TiPtS3O (Cm)

This crystal was modelled from TiPtO4 (I41md) by replacing 75% of the O by S in an ordered pattern.

Structure relaxed by r2SCAN in our DFT code. Relaxed separately: PBEsol (our DFT code).

Computing times, on virtual CPUs of a shared Intel Xeon server
Method | k-points | One run
r2SCAN (our DFT code) | 8×8×8 | 4.6 min on 8 CPUs
r2SCAN (VASP) | 8×8×8 | not given
PBEsol (our DFT code) | 8×8×8 | 3.9 min on 4 CPUs
r2SCAN (our DFT code, second run) | 8×8×8 | 4.3 min on 8 CPUs
HSE06 (our DFT code) | 8×8×8 | 9.8 min on 16 CPUs
HSEsol (our DFT code) | 8×8×8 | 7.7 min on 16 CPUs
PBEsol+DMFT (w2dynamics) | 6×6×6 | not given
One run is the wall time to compute the 12-atom cell from scratch, at fixed geometry with those k-points, plus any analysis of its bands, orbitals and charges, which differs between methods. DMFT's k-points and times are for primitive cells, which can have fewer atoms, and one run covers its bands and all the iterations of its loop.

An atom moved by 1.0 Å as the cell relaxed, so its bonds may not be those that it was built with. The cell's proportions changed by 23% as it relaxed. A machine-learned potential finds that this structure, once disturbed, distorts and gains at least 35 meV per atom. The formation energy's elemental references include the S8 molecule. The density of states is a broadened average over interpolated bands, and can be 20% or more from the value at the Fermi level itself.

Monoclinic, Cm (No. 8), with a = 10.748 Å, b = 7.857 Å, c = 6.556 Å, β = 127.3°
S 2a (0.6888, 0, 0.910), 4b (0.0275, 0.189, 0.040), 4b (0.4580, 0.307, 0.445), 2a (0.2922, 0, 0.023)
O 2a (0.3315, 0, 0.602), 2a (0.5927, 0, 0.331)
Ti 2a (0.1121, 0, 0.382), 2a (0.5110, 0, 0.996)
Pt 2a (0.0287, 0, 0.770), 2a (0.4721, 0, 0.477)

Property | r2SCAN | PBEsol
Formation energy (eV/atom) | −0.978 | −0.895
Volume per atom (Å³) | 18.35 | 17.87
Density of states within 0.4 eV of E_F (states/eV per atom) | 0.38 | 0.44

It has no band gap in r2SCAN, and the states at the Fermi level are mainly S p and Pt d. The machine-learned potential SevenNet-0 has no result, as it relaxes the crystal to another structure. Dynamical mean-field theory (PBEsol+DMFT in w2dynamics; U = 4.6 eV and J = 0.57 eV on Ti d; a static U of 8 eV on O p and 3 eV on S p) describes the paramagnet at 600 K. Such results depend on U and J, and some true Mott insulators stay metals. The paramagnet is a Fermi liquid. It has a mass enhancement of 1.0 and no large unscreened d moment.